Relaxed structures: Ti3Fe2Pd

Films of Ti3Fe2Pd with (110) faces were cut to different thicknesses. Each has the bulk's composition, and bare surfaces. Indices refer to the conventional cell of the ordered crystal (P4/mmm). The in-plane lattice was held at the bulk's, and all atoms relaxed.

Ti3Fe2Pd (P4/mmm), relaxed in r2SCAN+rVV10:
{"group": "P4/mmm", "cell": {"a": 2.885, "c": 9.75}, "sites": [["Fe", "2h", 0.5, 0.5, 0.1537], ["Pd", "1d", 0.5, 0.5, 0.5], ["Ti", "1a", 0, 0, 0], ["Ti", "2g", 0, 0, 0.3061]]}

The (110) surface of Ti3Fe2Pd (P4/mmm), 4.1 Å film, relaxed in r2SCAN:
12
Lattice="9.7827 0 0 0 4.0913 0 0 0 15.0288" pbc="T T F"
Ti 0 2.046 6.467
Ti 2.952 2.046 6.488
Ti 6.831 2.046 6.488
Pd 4.891 0 6.604
Fe 1.556 0 6.68
Fe 8.226 0 6.68
Fe 1.556 2.046 8.349
Fe 8.226 2.046 8.349
Pd 4.891 2.046 8.425
Ti 2.952 0 8.541
Ti 6.831 0 8.541
Ti 0 0 8.562

The (110) surface of Ti3Fe2Pd (P4/mmm), 4.1 Å film, relaxed in PBEsol:
12
Lattice="9.7336 0 0 0 4.0576 0 0 0 15.0288" pbc="T T F"
Ti 0 2.029 6.473
Ti 2.943 2.029 6.493
Ti 6.791 2.029 6.493
Pd 4.867 0 6.617
Fe 1.546 0 6.688
Fe 8.187 0 6.688
Fe 1.546 2.029 8.34
Fe 8.187 2.029 8.34
Pd 4.867 2.029 8.411
Ti 2.943 0 8.536
Ti 6.791 0 8.536
Ti 0 0 8.556

The (110) surface of Ti3Fe2Pd (P4/mmm), 4.1 Å film, relaxed in r2SCAN+rVV10:
12
Lattice="9.7501 0 0 0 4.0801 0 0 0 15.0288" pbc="T T F"
Ti 0 2.04 6.464
Ti 2.949 2.04 6.481
Ti 6.801 2.04 6.481
Pd 4.875 0 6.603
Fe 1.554 0 6.68
Fe 8.196 0 6.68
Fe 1.554 2.04 8.349
Fe 8.196 2.04 8.349
Pd 4.875 2.04 8.425
Ti 2.949 0 8.548
Ti 6.801 0 8.548
Ti 0 0 8.564

The (110) surface of Ti3Fe2Pd (P4/mmm), 6.1 Å film, relaxed in r2SCAN:
18
Lattice="9.7827 0 0 0 4.0913 0 0 0 17.0576" pbc="T T F"
Ti 0 2.046 6.368
Ti 2.915 2.046 6.443
Ti 6.867 2.046 6.443
Fe 1.557 0 6.64
Pd 4.891 0 6.589
Fe 8.226 0 6.64
Ti 0 0 8.529
Ti 2.98 0 8.529
Ti 6.803 0 8.529
Fe 1.503 2.046 8.529
Pd 4.891 2.046 8.529
Fe 8.28 2.046 8.529
Fe 1.557 0 10.418
Fe 8.226 0 10.418
Pd 4.891 0 10.469
Ti 2.915 2.046 10.615
Ti 6.867 2.046 10.615
Ti 0 2.046 10.69

The (110) surface of Ti3Fe2Pd (P4/mmm), 6.1 Å film, relaxed in PBEsol:
18
Lattice="9.7336 0 0 0 4.0576 0 0 0 17.0576" pbc="T T F"
Ti 0 2.029 6.39
Ti 2.905 2.029 6.468
Ti 6.829 2.029 6.468
Fe 1.548 0 6.648
Pd 4.867 0 6.615
Fe 8.185 0 6.648
Ti 0 0 8.529
Ti 2.969 0 8.529
Ti 6.765 0 8.529
Fe 1.487 2.029 8.529
Pd 4.867 2.029 8.529
Fe 8.246 2.029 8.529
Fe 1.548 0 10.409
Pd 4.867 0 10.443
Fe 8.185 0 10.409
Ti 2.905 2.029 10.59
Ti 6.829 2.029 10.59
Ti 0 2.029 10.668

The (110) surface of Ti3Fe2Pd (P4/mmm), 6.1 Å film, relaxed in r2SCAN+rVV10:
18
Lattice="9.7501 0 0 0 4.0801 0 0 0 17.0576" pbc="T T F"
Ti 0 2.04 6.369
Ti 2.915 2.04 6.436
Ti 6.835 2.04 6.436
Fe 1.555 0 6.641
Pd 4.875 0 6.59
Fe 8.195 0 6.641
Ti 0 0 8.529
Ti 2.974 0 8.529
Ti 6.776 0 8.529
Fe 1.501 2.04 8.529
Pd 4.875 2.04 8.529
Fe 8.249 2.04 8.529
Fe 1.555 0 10.416
Fe 8.195 0 10.416
Pd 4.875 0 10.467
Ti 2.915 2.04 10.622
Ti 6.835 2.04 10.622
Ti 0 2.04 10.688

The (110) surface of Ti3Fe2Pd (P4/mmm), 8.1 Å film, relaxed in r2SCAN:
24
Lattice="9.7827 0 0 0 4.0913 0 0 0 19.0864" pbc="T T F"
Ti 0 2.046 6.341
Ti 2.908 2.046 6.419
Ti 6.875 2.046 6.419
Fe 1.563 0 6.646
Pd 4.891 0 6.611
Fe 8.219 0 6.646
Ti 0 0 8.484
Ti 2.974 0 8.491
Ti 6.809 0 8.491
Fe 1.502 2.046 8.497
Pd 4.891 2.046 8.527
Fe 8.281 2.046 8.497
Fe 1.502 0 10.59
Pd 4.891 0 10.56
Fe 8.281 0 10.59
Ti 0 2.046 10.603
Ti 2.974 2.046 10.595
Ti 6.809 2.046 10.595
Fe 1.563 2.046 12.441
Fe 8.219 2.046 12.441
Pd 4.891 2.046 12.475
Ti 0 0 12.745
Ti 2.908 0 12.667
Ti 6.875 0 12.667

The (110) surface of Ti3Fe2Pd (P4/mmm), 8.1 Å film, relaxed in PBEsol:
24
Lattice="9.7336 0 0 0 4.0576 0 0 0 19.0864" pbc="T T F"
Ti 0 2.029 6.375
Ti 2.903 2.029 6.45
Ti 6.83 2.029 6.45
Pd 4.867 0 6.641
Fe 1.557 0 6.658
Fe 8.177 0 6.658
Ti 0 0 8.493
Ti 2.964 0 8.501
Ti 6.77 0 8.501
Fe 1.492 2.029 8.502
Pd 4.867 2.029 8.537
Fe 8.242 2.029 8.502
Pd 4.867 0 10.549
Fe 1.492 0 10.585
Fe 8.242 0 10.585
Ti 0 2.029 10.593
Ti 2.964 2.029 10.586
Ti 6.77 2.029 10.586
Fe 1.557 2.029 12.428
Pd 4.867 2.029 12.445
Fe 8.177 2.029 12.428
Ti 2.903 0 12.636
Ti 6.83 0 12.636
Ti 0 0 12.711

The (110) surface of Ti3Fe2Pd (P4/mmm), 8.1 Å film, relaxed in r2SCAN+rVV10:
24
Lattice="9.7501 0 0 0 4.0801 0 0 0 19.0864" pbc="T T F"
Ti 0 2.04 6.345
Ti 2.911 2.04 6.414
Ti 6.839 2.04 6.414
Fe 1.563 0 6.648
Pd 4.875 0 6.615
Fe 8.187 0 6.648
Ti 0 0 8.487
Ti 2.968 0 8.494
Ti 6.782 0 8.494
Fe 1.499 2.04 8.499
Pd 4.875 2.04 8.532
Fe 8.251 2.04 8.499
Fe 1.499 0 10.587
Pd 4.875 0 10.554
Fe 8.251 0 10.587
Ti 0 2.04 10.6
Ti 2.968 2.04 10.592
Ti 6.782 2.04 10.592
Fe 1.563 2.04 12.438
Fe 8.187 2.04 12.438
Pd 4.875 2.04 12.471
Ti 0 0 12.741
Ti 2.911 0 12.672
Ti 6.839 0 12.672

The (110) surface of Ti3Fe2Pd (P4/mmm), 10.1 Å film, relaxed in r2SCAN:
30
Lattice="9.7827 0 0 0 4.0913 0 0 0 21.1152" pbc="T T F"
Ti 0 2.046 6.328
Ti 2.92 2.046 6.393
Ti 6.863 2.046 6.393
Fe 1.57 0 6.639
Pd 4.891 0 6.594
Fe 8.212 0 6.639
Ti 0 0 8.471
Ti 2.978 0 8.462
Ti 6.804 0 8.462
Fe 1.499 2.046 8.503
Pd 4.891 2.046 8.525
Fe 8.284 2.046 8.503
Fe 1.519 0 10.558
Pd 4.891 0 10.558
Fe 8.264 0 10.558
Ti 0 2.046 10.558
Ti 2.981 2.046 10.558
Ti 6.801 2.046 10.558
Ti 0 0 12.644
Fe 1.499 2.046 12.612
Pd 4.891 2.046 12.59
Fe 8.284 2.046 12.612
Ti 2.978 0 12.653
Ti 6.804 0 12.653
Fe 1.57 0 14.476
Pd 4.891 0 14.521
Fe 8.212 0 14.476
Ti 2.92 2.046 14.722
Ti 6.863 2.046 14.722
Ti 0 2.046 14.787

The (110) surface of Ti3Fe2Pd (P4/mmm), 10.1 Å film, relaxed in PBEsol:
30
Lattice="9.7336 0 0 0 4.0576 0 0 0 21.1152" pbc="T T F"
Ti 0 2.029 6.374
Ti 2.912 2.029 6.43
Ti 6.822 2.029 6.43
Pd 4.867 0 6.631
Fe 1.561 0 6.657
Fe 8.173 0 6.657
Ti 0 0 8.49
Ti 2.97 0 8.48
Ti 6.763 0 8.48
Fe 1.491 2.029 8.512
Pd 4.867 2.029 8.542
Fe 8.242 2.029 8.512
Fe 1.511 0 10.558
Pd 4.867 0 10.558
Fe 8.223 0 10.558
Ti 0 2.029 10.558
Ti 2.963 2.029 10.558
Ti 6.77 2.029 10.558
Ti 0 0 12.625
Ti 2.97 0 12.635
Ti 6.763 0 12.635
Fe 1.491 2.029 12.603
Pd 4.867 2.029 12.573
Fe 8.242 2.029 12.603
Fe 1.561 0 14.458
Pd 4.867 0 14.484
Fe 8.173 0 14.458
Ti 0 2.029 14.741
Ti 2.912 2.029 14.685
Ti 6.822 2.029 14.685

The (110) surface of Ti3Fe2Pd (P4/mmm), 10.1 Å film, relaxed in r2SCAN+rVV10:
30
Lattice="9.7501 0 0 0 4.0801 0 0 0 21.1152" pbc="T T F"
Ti 0 2.04 6.334
Ti 2.922 2.04 6.391
Ti 6.828 2.04 6.391
Fe 1.569 0 6.644
Pd 4.875 0 6.603
Fe 8.181 0 6.644
Ti 0 0 8.475
Ti 2.973 0 8.468
Ti 6.777 0 8.468
Fe 1.496 2.04 8.507
Pd 4.875 2.04 8.535
Fe 8.254 2.04 8.507
Fe 1.514 0 10.558
Pd 4.875 0 10.558
Fe 8.236 0 10.558
Ti 0 2.04 10.558
Ti 2.974 2.04 10.558
Ti 6.776 2.04 10.558
Ti 0 0 12.64
Ti 2.973 0 12.647
Ti 6.777 0 12.647
Fe 1.496 2.04 12.608
Pd 4.875 2.04 12.58
Fe 8.254 2.04 12.608
Fe 1.569 0 14.471
Pd 4.875 0 14.513
Fe 8.181 0 14.471
Ti 2.922 2.04 14.724
Ti 6.828 2.04 14.724
Ti 0 2.04 14.782
